Relaxed structures: Cs2PtI6

Biaxial strain was applied to Cs2PtI6 in the (111) plane. Positive strain is tensile. The atoms and the rest of the lattice relaxed, so that the only stress is the imposed one.

Cs2PtI6 (Fm-3m), relaxed in LDA (GPAW):
{"group": "Fm-3m", "cell": {"a": 11.018}, "sites": [["Cs", "8c", 0.25, 0.25, 0.25], ["I", "24e", 0, 0, 0.2419], ["Pt", "4a", 0, 0, 0]]}

Cs2PtI6 (Fm-3m), relaxed in r2SCAN+rVV10 (VASP):
{"group": "Fm-3m", "cell": {"a": 11.355}, "sites": [["Cs", "8c", 0.25, 0.25, 0.25], ["I", "24e", 0, 0, 0.2375], ["Pt", "4a", 0, 0, 0]]}

Cs2PtI6 (Fm-3m), +0.8% biaxial strain in the (111) plane, relaxed in r2SCAN (our DFT code):
{"group": "R-3m", "cell": {"a": 8.244, "c": 19.949}, "sites": [["Cs", "6c", 0, 0, 0.2506], ["I", "18h", 0.024, 0.512, 0.7448], ["Pt", "3a", 0, 0, 0]]}

Cs2PtI6 (Fm-3m), +0.8% biaxial strain in the (111) plane, relaxed in PBEsol (VASP):
{"group": "R-3m", "cell": {"a": 8.043, "c": 19.465}, "sites": [["Cs", "6c", 0, 0, 0.2505], ["I", "18h", 0.0193, 0.5097, 0.7459], ["Pt", "3a", 0, 0, 0]]}

Cs2PtI6 (Fm-3m), +0.8% biaxial strain in the (111) plane, relaxed in r2SCAN+rVV10 (VASP):
{"group": "R-3m", "cell": {"a": 8.093, "c": 19.587}, "sites": [["Cs", "6c", 0, 0, 0.2506], ["I", "18h", 0.0187, 0.5094, 0.746], ["Pt", "3a", 0, 0, 0]]}

Cs2PtI6 (Fm-3m), +0.8% biaxial strain in the (111) plane, relaxed in LDA (SIESTA):
{"group": "R-3m", "cell": {"a": 7.753, "c": 18.741}, "sites": [["Cs", "6c", 0, 0, 0.2504], ["I", "18h", 0.0068, 0.5034, 0.7489], ["Pt", "3a", 0, 0, 0]]}

Cs2PtI6 (Fm-3m), +1.6% biaxial strain in the (111) plane, relaxed in r2SCAN (our DFT code):
{"group": "R-3m", "cell": {"a": 8.31, "c": 19.86}, "sites": [["Cs", "6c", 0, 0, 0.2512], ["I", "18h", 0.0262, 0.5131, 0.745], ["Pt", "3a", 0, 0, 0]]}

Cs2PtI6 (Fm-3m), +1.6% biaxial strain in the (111) plane, relaxed in PBEsol (VASP):
{"group": "R-3m", "cell": {"a": 8.107, "c": 19.385}, "sites": [["Cs", "6c", 0, 0, 0.2511], ["I", "18h", 0.0215, 0.5108, 0.7461], ["Pt", "3a", 0, 0, 0]]}

Cs2PtI6 (Fm-3m), +1.6% biaxial strain in the (111) plane, relaxed in r2SCAN+rVV10 (VASP):
{"group": "R-3m", "cell": {"a": 8.158, "c": 19.504}, "sites": [["Cs", "6c", 0, 0, 0.2512], ["I", "18h", 0.0207, 0.5104, 0.7462], ["Pt", "3a", 0, 0, 0]]}

Cs2PtI6 (Fm-3m), +1.6% biaxial strain in the (111) plane, relaxed in LDA (SIESTA):
{"group": "R-3m", "cell": {"a": 7.815, "c": 18.648}, "sites": [["Cs", "6c", 0, 0, 0.2509], ["I", "18h", 0.0086, 0.5043, 0.749], ["Pt", "3a", 0, 0, 0]]}

Cs2PtI6 (Fm-3m), +2.4% biaxial strain in the (111) plane, relaxed in r2SCAN (our DFT code):
{"group": "R-3m", "cell": {"a": 8.375, "c": 19.782}, "sites": [["Cs", "6c", 0, 0, 0.2518], ["I", "18h", 0.0283, 0.5142, 0.7452], ["Pt", "3a", 0, 0, 0]]}

Cs2PtI6 (Fm-3m), +2.4% biaxial strain in the (111) plane, relaxed in PBEsol (VASP):
{"group": "R-3m", "cell": {"a": 8.171, "c": 19.296}, "sites": [["Cs", "6c", 0, 0, 0.2518], ["I", "18h", 0.0237, 0.5119, 0.7464], ["Pt", "3a", 0, 0, 0]]}

Cs2PtI6 (Fm-3m), +2.4% biaxial strain in the (111) plane, relaxed in LDA (GPAW):
{"group": "R-3m", "cell": {"a": 7.978, "c": 18.811}, "sites": [["Cs", "6c", 0, 0, 0.2518], ["I", "18h", 0.017, 0.5085, 0.748], ["Pt", "3a", 0, 0, 0]]}

Cs2PtI6 (Fm-3m), +2.4% biaxial strain in the (111) plane, relaxed in r2SCAN+rVV10 (VASP):
{"group": "R-3m", "cell": {"a": 8.222, "c": 19.418}, "sites": [["Cs", "6c", 0, 0, 0.2519], ["I", "18h", 0.0229, 0.5114, 0.7465], ["Pt", "3a", 0, 0, 0]]}

Cs2PtI6 (Fm-3m), +2.4% biaxial strain in the (111) plane, other dimensions held, relaxed in r2SCAN (our DFT code):
{"group": "R-3m", "cell": {"a": 8.375, "c": 20.034}, "sites": [["Cs", "6c", 0, 0, 0.251], ["I", "18h", 0.0284, 0.5142, 0.7444], ["Pt", "3a", 0, 0, 0]]}

Cs2PtI6 (Fm-3m), +2.4% biaxial strain in the (111) plane, other dimensions held, relaxed in PBEsol (VASP):
{"group": "R-3m", "cell": {"a": 8.171, "c": 19.545}, "sites": [["Cs", "6c", 0, 0, 0.2511], ["I", "18h", 0.0239, 0.512, 0.7456], ["Pt", "3a", 0, 0, 0]]}

Cs2PtI6 (Fm-3m), +2.4% biaxial strain in the (111) plane, other dimensions held, relaxed in r2SCAN+rVV10 (VASP):
{"group": "R-3m", "cell": {"a": 8.222, "c": 19.667}, "sites": [["Cs", "6c", 0, 0, 0.2512], ["I", "18h", 0.023, 0.5115, 0.7457], ["Pt", "3a", 0, 0, 0]]}

Cs2PtI6 (Fm-3m), +2.4% biaxial strain in the (111) plane, other dimensions held, relaxed in LDA (SIESTA):
{"group": "R-3m", "cell": {"a": 7.876, "c": 18.84}, "sites": [["Cs", "6c", 0, 0, 0.2508], ["I", "18h", 0.0113, 0.5057, 0.7484], ["Pt", "3a", 0, 0, 0]]}
